Relaxed structures: MgGeO3

In MgGeO3, one Ge atom in 8 was replaced by Mo or Ru. All runs used one cell of 40 atoms, in which the atoms and the lattice relaxed.

Mo substituting for Ge in MgGeO3 (C2/c), 1 in 8, spin-polarized, relaxed in HSE06:
40
Lattice="-3.8547 -4.5075 -5.1046 -3.8338 4.4884 -5.1036 5.8114 4.5109 -5.1009" pbc="T T T"
Mg -2.126 3.655 -14.033
O -1.341 3.686 -12.111
Ge 0.339 3.665 -11.677
Mg -2.554 2.088 -11.481
O 1.023 2.353 -10.825
O -4.134 0.618 -10.698
O 0.706 5.131 -10.694
O -1.803 2.2 -9.62
O -1.854 5.315 -9.56
O -6.681 0.806 -9.543
Ge -4.989 0.829 -9.121
Ge -0.169 5.364 -9.128
Mg 1.73 2.438 -8.914
Mg -3.082 3.644 -8.935
Ge -1.215 0.873 -8.727
O 0.485 0.82 -8.331
O -4.354 2.166 -8.272
O 0.463 6.687 -8.242
O -4.585 -0.628 -8.138
O 0.208 3.904 -8.141
O -2.35 -2.364 -7.161
O -2.118 0.69 -7.189
O 2.737 5.16 -7.094
O 2.474 2.344 -7.03
O -2.365 3.673 -6.986
Ge -0.671 3.667 -6.587
Mg 1.24 0.841 -6.39
Mg -3.584 2.071 -6.382
Mo -1.743 -0.969 -6.212
Ge 3.101 3.665 -6.151
O 0.084 -0.816 -5.759
O 4.803 3.687 -5.764
O -0.035 2.329 -5.738
O 2.241 3.898 -4.584
O -2.672 -0.62 -4.492
O -2.843 2.175 -4.484
Mg 0.679 2.367 -3.884
Ge -2.244 0.844 -3.59
O -0.538 0.801 -3.231
Mg 0.194 0.777 -1.284

Mo substituting for Ge in MgGeO3 (C2/c), 1 in 8, spin-polarized, relaxed in PBEsol:
40
Lattice="-3.8628 -4.5023 -5.1359 -3.8444 4.4812 -5.1311 5.7833 4.501 -5.0975" pbc="T T T"
Mg -2.168 3.652 -14.08
O -1.393 3.677 -12.152
Ge 0.3 3.652 -11.716
Mg -2.597 2.057 -11.521
O 0.985 2.335 -10.851
O -4.142 0.633 -10.763
O 0.69 5.135 -10.736
O -1.826 2.208 -9.66
O -6.712 0.803 -9.6
O -1.893 5.305 -9.599
Ge -5.01 0.839 -9.171
Ge -0.198 5.363 -9.159
Mg -3.107 3.647 -8.964
Mg 1.695 2.448 -8.94
Ge -1.244 0.871 -8.758
O 0.464 0.814 -8.35
O -4.377 2.175 -8.298
O 0.421 6.694 -8.252
O -4.586 -0.641 -8.195
O 0.201 3.883 -8.18
O -2.35 -2.382 -7.203
O -2.161 0.682 -7.2
O 2.454 2.32 -7.057
O 2.694 5.156 -7.101
O -2.395 3.664 -7.015
Ge -0.69 3.655 -6.613
Mg 1.218 0.831 -6.407
Mg -3.61 2.049 -6.404
Mo -1.754 -0.98 -6.259
Ge 3.07 3.647 -6.159
O 0.06 -0.822 -5.762
O -0.063 2.306 -5.755
O 4.779 3.675 -5.756
O 2.193 3.873 -4.579
O -2.664 -0.629 -4.529
O -2.844 2.188 -4.513
Mg 0.667 2.391 -3.9
Ge -2.243 0.85 -3.613
O -0.528 0.805 -3.236
Mg 0.185 0.77 -1.284

Mo substituting for Ge in MgGeO3 (C2/c), 1 in 8, spin-polarized, relaxed in r2SCAN:
40
Lattice="-3.8568 -4.4939 -5.1173 -3.8393 4.4747 -5.1136 5.7835 4.4936 -5.0869" pbc="T T T"
Mg -2.156 3.648 -14.04
O -1.371 3.673 -12.121
Ge 0.311 3.65 -11.684
Mg -2.584 2.068 -11.487
O 0.994 2.338 -10.826
O -4.137 0.626 -10.724
O 0.691 5.123 -10.706
O -6.692 0.803 -9.568
O -1.818 2.199 -9.628
O -1.875 5.294 -9.571
Ge -4.998 0.832 -9.142
Ge -0.189 5.349 -9.135
Mg 1.696 2.434 -8.91
Mg -3.098 3.64 -8.942
Ge -1.24 0.869 -8.728
O 0.462 0.812 -8.328
O -4.37 2.168 -8.282
O -4.581 -0.634 -8.165
O 0.2 3.881 -8.153
O 0.436 6.672 -8.239
O -2.351 -2.378 -7.181
O -2.151 0.694 -7.188
O 2.701 5.148 -7.077
O 2.454 2.324 -7.027
O -2.381 3.66 -6.995
Ge -0.685 3.652 -6.594
Mg 1.221 0.829 -6.389
Mg -3.599 2.056 -6.388
Mo -1.757 -0.974 -6.216
Ge 3.072 3.646 -6.14
O 0.075 -0.816 -5.754
O -0.054 2.312 -5.74
O 4.774 3.672 -5.746
O 2.205 3.873 -4.568
O -2.691 -0.623 -4.487
O -2.841 2.179 -4.494
Mg 0.673 2.374 -3.886
Ge -2.249 0.846 -3.593
O -0.541 0.797 -3.231
Mg 0.19 0.77 -1.285

Ru substituting for Ge in MgGeO3 (C2/c), 1 in 8, relaxed in HSE06:
40
Lattice="-3.8578 -4.5013 -5.0921 -3.8366 4.4868 -5.0954 5.7961 4.5098 -5.0776" pbc="T T T"
Mg -2.144 3.657 -13.983
O -1.361 3.686 -12.064
Ge 0.323 3.662 -11.643
Mg -2.574 2.083 -11.447
O 0.982 2.343 -10.784
O -4.143 0.626 -10.676
O 0.692 5.129 -10.662
O -1.831 2.196 -9.58
O -6.694 0.801 -9.516
O -1.871 5.322 -9.525
Ge -5.002 0.843 -9.103
Ge -0.184 5.365 -9.101
Mg 1.73 2.445 -8.9
Mg -3.11 3.646 -8.897
Ge -1.229 0.871 -8.693
O 0.467 0.821 -8.299
O -4.364 2.164 -8.234
O 0.44 6.689 -8.211
O -4.593 -0.624 -8.129
O 0.199 3.902 -8.123
O -2.36 -2.338 -7.116
O -2.138 0.688 -7.142
O 2.723 5.142 -7.101
O 2.461 2.341 -7.013
O -2.375 3.676 -6.963
Ge -0.681 3.667 -6.57
Mg 1.227 0.846 -6.369
Mg -3.597 2.06 -6.352
Ru -1.712 -0.95 -6.25
Ge 3.088 3.663 -6.137
O 0.067 -0.805 -5.721
O -0.046 2.329 -5.722
O 4.783 3.684 -5.733
O 2.222 3.896 -4.569
O -2.628 -0.622 -4.536
O -2.841 2.181 -4.474
Mg 0.674 2.39 -3.876
Ge -2.223 0.837 -3.616
O -0.525 0.817 -3.212
Mg 0.183 0.776 -1.261

Ru substituting for Ge in MgGeO3 (C2/c), 1 in 8, relaxed in PBEsol:
40
Lattice="-3.8695 -4.4982 -5.1205 -3.8469 4.4793 -5.121 5.7697 4.5039 -5.0701" pbc="T T T"
Mg -2.188 3.657 -14.021
O -1.41 3.679 -12.099
Ge 0.286 3.651 -11.674
Mg -2.616 2.06 -11.482
O 0.939 2.326 -10.801
O -4.154 0.637 -10.731
O 0.672 5.134 -10.692
O -6.727 0.795 -9.566
O -1.853 2.207 -9.617
O -1.91 5.312 -9.559
Ge -5.026 0.852 -9.146
Ge -0.216 5.367 -9.123
Mg 1.701 2.464 -8.923
Mg -3.139 3.647 -8.922
Ge -1.259 0.873 -8.717
O 0.446 0.821 -8.315
O -4.388 2.168 -8.252
O -4.593 -0.635 -8.178
O 0.19 3.886 -8.153
O 0.395 6.701 -8.216
O -2.365 -2.38 -7.158
O -2.184 0.686 -7.15
O 2.68 5.141 -7.109
O 2.44 2.321 -7.033
O -2.406 3.665 -6.987
Ge -0.702 3.656 -6.589
Mg 1.201 0.833 -6.381
Mg -3.624 2.039 -6.367
Ru -1.718 -0.969 -6.318
Ge 3.056 3.652 -6.143
O 0.048 -0.809 -5.715
O -0.075 2.307 -5.734
O 4.758 3.676 -5.719
O -2.619 -0.632 -4.576
O 2.178 3.879 -4.562
O -2.844 2.196 -4.497
Mg 0.661 2.41 -3.888
Ge -2.221 0.836 -3.645
O -0.519 0.822 -3.214
Mg 0.171 0.768 -1.259

Ru substituting for Ge in MgGeO3 (C2/c), 1 in 8, relaxed in r2SCAN:
40
Lattice="-3.8634 -4.4886 -5.1057 -3.8417 4.472 -5.1074 5.7684 4.4955 -5.0624" pbc="T T T"
Mg -2.178 3.651 -13.99
O -1.392 3.675 -12.074
Ge 0.295 3.649 -11.65
Mg -2.603 2.066 -11.455
O 0.949 2.33 -10.784
O -4.15 0.635 -10.703
O 0.674 5.122 -10.67
O -1.846 2.198 -9.591
O -6.708 0.794 -9.541
O -1.894 5.301 -9.538
Ge -5.014 0.847 -9.124
Ge -0.207 5.353 -9.106
Mg 1.699 2.447 -8.899
Mg -3.127 3.641 -8.902
Ge -1.255 0.87 -8.696
O 0.442 0.816 -8.295
O -4.59 -0.628 -8.155
O -4.38 2.164 -8.243
O 0.407 6.68 -8.206
O 0.189 3.883 -8.134
O -2.367 -2.366 -7.141
O -2.175 0.693 -7.143
O 2.686 5.131 -7.088
O 2.44 2.325 -7.011
O -2.391 3.662 -6.972
Ge -0.695 3.653 -6.576
Mg 1.207 0.835 -6.367
Mg -3.615 2.046 -6.357
Ru -1.722 -0.962 -6.277
Ge 3.057 3.648 -6.127
O 0.058 -0.804 -5.709
O -0.067 2.314 -5.724
O 4.753 3.672 -5.712
O 2.186 3.876 -4.553
O -2.637 -0.63 -4.539
O -2.843 2.182 -4.483
Mg 0.662 2.394 -3.879
Ge -2.226 0.834 -3.625
O -0.529 0.814 -3.21
Mg 0.175 0.768 -1.259
